Relaxed structures: Ta5Fe

In Ta5Fe, every Ta atom was replaced by Ti, V or W. Each began in the structure of Ta5Fe, and the atoms and the lattice relaxed within its symmetry.

Ta5Fe (P4/mmm), spin-polarized, relaxed in LDA (VASP):
{"group": "P4/mmm", "cell": {"a": 3.159, "c": 9.639}, "sites": [["Fe", "1d", 0.5, 0.5, 0.5], ["Ta", "1a", 0, 0, 0], ["Ta", "2g", 0, 0, 0.349], ["Ta", "2h", 0.5, 0.5, 0.173]]}

Ta5Fe (P4/mmm), spin-polarized, relaxed in TM (VASP):
{"group": "P4/mmm", "cell": {"a": 3.187, "c": 9.837}, "sites": [["Fe", "1d", 0.5, 0.5, 0.5], ["Ta", "1a", 0, 0, 0], ["Ta", "2g", 0, 0, 0.3496], ["Ta", "2h", 0.5, 0.5, 0.1731]]}

Ta5Fe (P4/mmm), spin-polarized, relaxed in HSE12s (our DFT code) (doubtful):
{"group": "P4/mmm", "cell": {"a": 3.356, "c": 9.368}, "sites": [["Fe", "1d", 0.5, 0.5, 0.5], ["Ta", "1a", 0, 0, 0], ["Ta", "2g", 0, 0, 0.3403], ["Ta", "2h", 0.5, 0.5, 0.1748]]}

Ti5Fe (P4/mmm), relaxed in LDA (VASP):
{"group": "P4/mmm", "cell": {"a": 2.895, "c": 10.495}, "sites": [["Fe", "1d", 0.5, 0.5, 0.5], ["Ti", "1a", 0, 0, 0], ["Ti", "2g", 0, 0, 0.3631], ["Ti", "2h", 0.5, 0.5, 0.1853]]}

Ti5Fe (P4/mmm), relaxed in TM (VASP):
{"group": "P4/mmm", "cell": {"a": 2.945, "c": 10.805}, "sites": [["Fe", "1d", 0.5, 0.5, 0.5], ["Ti", "1a", 0, 0, 0], ["Ti", "2g", 0, 0, 0.3646], ["Ti", "2h", 0.5, 0.5, 0.1864]]}

Ti5Fe (P4/mmm), relaxed in HSE12s (our DFT code):
{"group": "P4/mmm", "cell": {"a": 2.956, "c": 10.825}, "sites": [["Fe", "1d", 0.5, 0.5, 0.5], ["Ti", "1a", 0, 0, 0], ["Ti", "2g", 0, 0, 0.365], ["Ti", "2h", 0.5, 0.5, 0.1867]]}

V5Fe (P4/mmm), relaxed in PBEsol (our DFT code):
{"group": "P4/mmm", "cell": {"a": 2.899, "c": 8.794}, "sites": [["Fe", "1d", 0.5, 0.5, 0.5], ["V", "1a", 0, 0, 0], ["V", "2g", 0, 0, 0.3393], ["V", "2h", 0.5, 0.5, 0.1693]]}

V5Fe (P4/mmm), relaxed in LDA (VASP):
{"group": "P4/mmm", "cell": {"a": 2.875, "c": 8.704}, "sites": [["Fe", "1d", 0.5, 0.5, 0.5], ["V", "1a", 0, 0, 0], ["V", "2g", 0, 0, 0.3392], ["V", "2h", 0.5, 0.5, 0.1694]]}

V5Fe (P4/mmm), relaxed in TM (VASP):
{"group": "P4/mmm", "cell": {"a": 2.917, "c": 8.894}, "sites": [["Fe", "1d", 0.5, 0.5, 0.5], ["V", "1a", 0, 0, 0], ["V", "2g", 0, 0, 0.34], ["V", "2h", 0.5, 0.5, 0.1701]]}

V5Fe (P4/mmm), relaxed in HSE06 (our DFT code):
{"group": "P4/mmm", "cell": {"a": 2.893, "c": 8.889}, "sites": [["Fe", "1d", 0.5, 0.5, 0.5], ["V", "1a", 0, 0, 0], ["V", "2g", 0, 0, 0.3405], ["V", "2h", 0.5, 0.5, 0.1684]]}

V5Fe (P4/mmm), relaxed in HSE12s (our DFT code):
{"group": "P4/mmm", "cell": {"a": 2.889, "c": 8.886}, "sites": [["Fe", "1d", 0.5, 0.5, 0.5], ["V", "1a", 0, 0, 0], ["V", "2g", 0, 0, 0.3404], ["V", "2h", 0.5, 0.5, 0.168]]}

W5Fe (P4/mmm), spin-polarized, relaxed in PBEsol (our DFT code):
{"group": "P4/mmm", "cell": {"a": 3.134, "c": 9.13}, "sites": [["Fe", "1d", 0.5, 0.5, 0.5], ["W", "1a", 0, 0, 0], ["W", "2g", 0, 0, 0.3439], ["W", "2h", 0.5, 0.5, 0.1736]]}

W5Fe (P4/mmm), spin-polarized, relaxed in LDA (VASP):
{"group": "P4/mmm", "cell": {"a": 3.112, "c": 9.058}, "sites": [["Fe", "1d", 0.5, 0.5, 0.5], ["W", "1a", 0, 0, 0], ["W", "2g", 0, 0, 0.3443], ["W", "2h", 0.5, 0.5, 0.1741]]}

W5Fe (P4/mmm), spin-polarized, relaxed in TM (VASP):
{"group": "P4/mmm", "cell": {"a": 3.145, "c": 9.183}, "sites": [["Fe", "1d", 0.5, 0.5, 0.5], ["W", "1a", 0, 0, 0], ["W", "2g", 0, 0, 0.3439], ["W", "2h", 0.5, 0.5, 0.1734]]}

W5Fe (P4/mmm), spin-polarized, relaxed in HSE06 (our DFT code):
{"group": "P4/mmm", "cell": {"a": 3.155, "c": 9.229}, "sites": [["Fe", "1d", 0.5, 0.5, 0.5], ["W", "1a", 0, 0, 0], ["W", "2g", 0, 0, 0.3397], ["W", "2h", 0.5, 0.5, 0.1719]]}

W5Fe (P4/mmm), spin-polarized, relaxed in HSE12s (our DFT code):
{"group": "P4/mmm", "cell": {"a": 3.158, "c": 9.263}, "sites": [["Fe", "1d", 0.5, 0.5, 0.5], ["W", "1a", 0, 0, 0], ["W", "2g", 0, 0, 0.3369], ["W", "2h", 0.5, 0.5, 0.1711]]}

V5Fe (P4/mmm), held on the lattice of Ta5Fe, spin-polarized, relaxed in r2SCAN (our DFT code) (doubtful):
{"group": "P4/mmm", "cell": {"a": 3.204, "c": 9.857}, "sites": [["Fe", "1d", 0.5, 0.5, 0.5], ["V", "1a", 0, 0, 0], ["V", "2g", 0, 0, 0.3363], ["V", "2h", 0.5, 0.5, 0.1719]]}

V5Fe (P4/mmm), held on the lattice of Ta5Fe, spin-polarized, relaxed in PBEsol (our DFT code) (doubtful):
{"group": "P4/mmm", "cell": {"a": 3.177, "c": 9.741}, "sites": [["Fe", "1d", 0.5, 0.5, 0.5], ["V", "1a", 0, 0, 0], ["V", "2g", 0, 0, 0.3366], ["V", "2h", 0.5, 0.5, 0.1669]]}

V5Fe (P4/mmm), held on the lattice of Ta5Fe, spin-polarized, relaxed in LDA (VASP) (doubtful):
{"group": "P4/mmm", "cell": {"a": 3.159, "c": 9.639}, "sites": [["Fe", "1d", 0.5, 0.5, 0.5], ["V", "1a", 0, 0, 0], ["V", "2g", 0, 0, 0.3401], ["V", "2h", 0.5, 0.5, 0.169]]}
